Relaxed structures: Pt2Zn2Ge

In Pt2Zn2Ge, every Ge atom was replaced by Si, Ga or Sn. Each began in the structure of Pt2Zn2Ge, and the atoms and the lattice relaxed within its symmetry.

Pt2Zn2Ge (P-3m1), relaxed in PBEsol (our DFT code):
{"group": "P-3m1", "cell": {"a": 4.149, "c": 5.389}, "sites": [["Ge", "1a", 0, 0, 0], ["Pt", "2d", "1/3", "2/3", 0.1523], ["Zn", "2d", "1/3", "2/3", 0.6214]]}

Pt2Zn2Ge (P-3m1), relaxed in BLYP (VASP) (doubtful: it relaxed to a cell whose proportions differ from the given one's by over 8%):
{"group": "P-3m1", "cell": {"a": 4.128, "c": 6.186}, "sites": [["Ge", "1a", 0, 0, 0], ["Pt", "2d", "1/3", "2/3", 0.1836], ["Zn", "2d", "1/3", "2/3", 0.6097]]}

Pt2Zn2Ge (P-3m1), relaxed in r2SCAN+SOC (our DFT code):
{"group": "P-3m1", "cell": {"a": 4.152, "c": 5.434}, "sites": [["Ge", "1a", 0, 0, 0], ["Pt", "2d", "1/3", "2/3", 0.1535], ["Zn", "2d", "1/3", "2/3", 0.6199]]}

Pt2Zn2Si (P-3m1), relaxed in PBEsol (our DFT code):
{"group": "P-3m1", "cell": {"a": 4.038, "c": 5.46}, "sites": [["Pt", "2d", "1/3", "2/3", 0.1476], ["Si", "1a", 0, 0, 0], ["Zn", "2d", "1/3", "2/3", 0.6163]]}

Pt2Zn2Si (P-3m1), relaxed in BLYP (VASP) (doubtful: it relaxed to a cell whose proportions differ from the given one's by over 8%):
{"group": "P-3m1", "cell": {"a": 4.04, "c": 6.076}, "sites": [["Pt", "2d", "1/3", "2/3", 0.1625], ["Si", "1a", 0, 0, 0], ["Zn", "2d", "1/3", "2/3", 0.6044]]}

Pt2Zn2Si (P-3m1), relaxed in r2SCAN+SOC (our DFT code):
{"group": "P-3m1", "cell": {"a": 4.044, "c": 5.491}, "sites": [["Pt", "2d", "1/3", "2/3", 0.148], ["Si", "1a", 0, 0, 0], ["Zn", "2d", "1/3", "2/3", 0.6156]]}

Pt2Zn2Si (P-3m1), relaxed in MS1 (VASP):
{"group": "P-3m1", "cell": {"a": 4.042, "c": 5.432}, "sites": [["Pt", "2d", "1/3", "2/3", 0.1453], ["Si", "1a", 0, 0, 0], ["Zn", "2d", "1/3", "2/3", 0.6148]]}

Pt2Zn2Ga (P-3m1), relaxed in PBEsol (our DFT code):
{"group": "P-3m1", "cell": {"a": 4.194, "c": 5.244}, "sites": [["Ga", "1a", 0, 0, 0], ["Pt", "2d", "1/3", "2/3", 0.1512], ["Zn", "2d", "1/3", "2/3", 0.6313]]}

Pt2Zn2Ga (P-3m1), relaxed in BLYP (VASP) (doubtful: it relaxed to a cell whose proportions differ from the given one's by over 8%):
{"group": "P-3m1", "cell": {"a": 4.23, "c": 5.786}, "sites": [["Ga", "1a", 0, 0, 0], ["Pt", "2d", "1/3", "2/3", 0.1714], ["Zn", "2d", "1/3", "2/3", 0.6215]]}

Pt2Zn2Ga (P-3m1), relaxed in r2SCAN+SOC (our DFT code):
{"group": "P-3m1", "cell": {"a": 4.207, "c": 5.261}, "sites": [["Ga", "1a", 0, 0, 0], ["Pt", "2d", "1/3", "2/3", 0.1515], ["Zn", "2d", "1/3", "2/3", 0.6313]]}

Pt2Zn2Ga (P-3m1), relaxed in MS1 (VASP):
{"group": "P-3m1", "cell": {"a": 4.196, "c": 5.23}, "sites": [["Ga", "1a", 0, 0, 0], ["Pt", "2d", "1/3", "2/3", 0.1479], ["Zn", "2d", "1/3", "2/3", 0.6289]]}

Pt2Zn2Sn (P-3m1), relaxed in PBEsol (our DFT code):
{"group": "P-3m1", "cell": {"a": 4.384, "c": 5.251}, "sites": [["Pt", "2d", "1/3", "2/3", 0.1604], ["Sn", "1a", 0, 0, 0], ["Zn", "2d", "1/3", "2/3", 0.6358]]}

Pt2Zn2Sn (P-3m1), relaxed in r2SCAN+SOC (our DFT code):
{"group": "P-3m1", "cell": {"a": 4.395, "c": 5.28}, "sites": [["Pt", "2d", "1/3", "2/3", 0.1608], ["Sn", "1a", 0, 0, 0], ["Zn", "2d", "1/3", "2/3", 0.6346]]}

Pt2Zn2Sn (P-3m1), relaxed in MS1 (VASP):
{"group": "P-3m1", "cell": {"a": 4.376, "c": 5.243}, "sites": [["Pt", "2d", "1/3", "2/3", 0.1558], ["Sn", "1a", 0, 0, 0], ["Zn", "2d", "1/3", "2/3", 0.6315]]}

Pt2Zn2Si (P-3m1), held on the lattice of Pt2Zn2Ge, relaxed in r2SCAN (our DFT code):
{"group": "P-3m1", "cell": {"a": 4.152, "c": 5.446}, "sites": [["Pt", "2d", "1/3", "2/3", 0.145], ["Si", "1a", 0, 0, 0], ["Zn", "2d", "1/3", "2/3", 0.619]]}

Pt2Zn2Si (P-3m1), held on the lattice of Pt2Zn2Ge, relaxed in PBEsol (our DFT code):
{"group": "P-3m1", "cell": {"a": 4.149, "c": 5.389}, "sites": [["Pt", "2d", "1/3", "2/3", 0.1431], ["Si", "1a", 0, 0, 0], ["Zn", "2d", "1/3", "2/3", 0.62]]}

Pt2Zn2Si (P-3m1), held on the lattice of Pt2Zn2Ge, relaxed in BLYP (VASP) (doubtful: it relaxed to a cell whose proportions differ from the given one's by over 8%):
{"group": "P-3m1", "cell": {"a": 4.131, "c": 6.179}, "sites": [["Pt", "2d", "1/3", "2/3", 0.1626], ["Si", "1a", 0, 0, 0], ["Zn", "2d", "1/3", "2/3", 0.6047]]}

Pt2Zn2Si (P-3m1), held on the lattice of Pt2Zn2Ge, relaxed in r2SCAN+SOC (our DFT code):
{"group": "P-3m1", "cell": {"a": 4.152, "c": 5.435}, "sites": [["Pt", "2d", "1/3", "2/3", 0.1438], ["Si", "1a", 0, 0, 0], ["Zn", "2d", "1/3", "2/3", 0.6188]]}

Pt2Zn2Si (P-3m1), held on the lattice of Pt2Zn2Ge, relaxed in MS1 (VASP):
{"group": "P-3m1", "cell": {"a": 4.139, "c": 5.391}, "sites": [["Pt", "2d", "1/3", "2/3", 0.1419], ["Si", "1a", 0, 0, 0], ["Zn", "2d", "1/3", "2/3", 0.6205]]}
